Zr2Ru2IrRh3 (Fmmm)

This crystal was built from NbRuIr2 (P4/mmm) by replacing Nb by Zr, then replacing 75% of the Ir by Rh in an ordered pattern.

How was it computed?
Structure relaxed by r2SCAN in the program VASP. Relaxed separately: PBEsol (GPAW) and the machine-learned potential MACE-MPA-0.

Computing times, on virtual CPUs of a shared Intel Xeon server
Method | k-points | One run
r2SCAN (VASP) | 9×9×9 | not given
r2SCAN (GPAW) | 9×9×9 | 6.9 min on 8 CPUs
PBEsol (GPAW) | 9×9×9 | 3.2 min on 8 CPUs
MACE-MPA-0 | n/a | under 1 s on 1 CPU
One run is the wall time to compute the 8-atom cell from scratch, at fixed geometry with those k-points, plus any analysis of its bands, orbitals and charges, which differs between methods.

The density of states is a broadened average over interpolated bands, and can be 20% or more from the value at the Fermi level itself. The k-mesh alone can make changes of about 3% in the density of states, so its trend here is hardly resolved.

Where are the atoms?
{"space_group": "Fmmm (No. 69)", "abc_angstrom": [7.841, 7.861, 7.936], "angles": [90, 90, 90], "sites": [["Zr", "8d", 0.25, 0, 0.25], ["Ru", "8e", 0.25, 0.25, 0], ["Rh", "4b", 0, 0, 0.5], ["Ir", "4a", 0, 0, 0], ["Rh", "8c", 0, 0.25, 0.25]]}

What does the calculation predict?
Method | Formation energy (eV/atom) | Volume per atom (Å³) | Bulk modulus (GPa) | Density of states within 0.4 eV of E_F (states/eV per atom)
r2SCAN | −0.570 | 15.28 | n/a | 0.93
PBEsol | −0.521 | 14.98 | n/a | 0.98
MACE-MPA-0 | −0.508 | 15.71 | 219 | n/a

It has no band gap in r2SCAN, and the states at the Fermi level are mainly Ru d and Rh d.

What is known of its stability?
At 0 K, MACE-MPA-0 finds a vibration that is very soft or unstable. Its r2SCAN energy of mixing from ZrRuIr2 and ZrRuRh2 in the P4/mmm structure is −3 meV/atom.